BaMg2LaNi (P4/mmm)

BaMg2LaNi was derived from BaMg2LaCo (P4/mmm) by replacing Co by Ni.

VASP relaxed the cell in PBEsol, with PBE PAW potentials (Mg, Ni, Ba_sv_GW, La), a 520 eV cutoff, Gaussian smearing of 0.1 eV. That geometry also served for the hybrid HSE06 (VASP). A copy was also relaxed with the machine-learned potential SevenNet-l3i5 and r2SCAN (GPAW).

Computing times, on virtual CPUs of a shared AMD EPYC server
Method | k-points | One run
PBEsol (VASP) | 8×8×8 | not given
r2SCAN (GPAW) | 8×8×8 | 6.4 min on 8 CPUs
HSE06 (VASP) | 6×6×6 | not given
N12-SX (VASP) | 6×6×6 | not given
SevenNet-l3i5 | n/a | under 1 s on 1 CPU
PBEsol+DMFT (w2dynamics) | 8×6×6 | not given
One run is the wall time to compute the 5-atom cell from scratch, at fixed geometry with those k-points, plus any analysis of its bands, orbitals and charges, which differs between methods. HSE06 (VASP) takes its exact exchange from every second k-point along each axis. N12-SX (VASP) takes its exact exchange from every second k-point along each axis. DMFT's k-points and times are for primitive cells, which can have fewer atoms, and one run covers its bands and all the iterations of its loop.

A machine-learned potential finds that this structure, once disturbed, distorts and gains at least 13 meV per atom. The properties listed below are for a state with no moment on Ni. HSE06 tends to make a metal's bands too wide and its moments too large, so a GGA is often nearer to measurement. The density of states is a broadened average over interpolated bands, and can be 20% or more from the value at the Fermi level itself.

The crystal is tetragonal (P4/mmm). Its primitive cell in POSCAR format:
BaMg2LaNi
1.0
5.2653 0 0
0 5.2653 0
0 0 5.0754
Mg Ni Ba La
2 1 1 1
Direct
0 0.5 0.5
0.5 0 0.5
0.5 0.5 0.5
0 0 0
0.5 0.5 0

Formation energy (eV/atom): PBEsol gives −0.119, SevenNet-l3i5 gives −0.045, r2SCAN gives −0.116
Volume per atom (Å³): PBEsol gives 28.14, SevenNet-l3i5 gives 31.07, r2SCAN gives 29.41
Bulk modulus (GPa): SevenNet-l3i5 gives 33
Density of states at E_F (states/eV per atom): PBEsol gives 0.64, HSE06 gives 0.41, r2SCAN gives 0.58

It has no band gap in PBEsol. It has none in HSE06 or N12-SX either. Dynamical mean-field theory (PBEsol+DMFT in w2dynamics; U = 8.5 eV and J = 0.93 eV on Ni d; no 4f states) describes the paramagnet at 600 K. Such results depend on U and J. The paramagnet is a Fermi liquid. It has a mass enhancement of 1.0 and no large unscreened d moment.

At 0 K, SevenNet-l3i5 finds it unstable, with imaginary vibration at the zone centre (down to 54i cm⁻¹).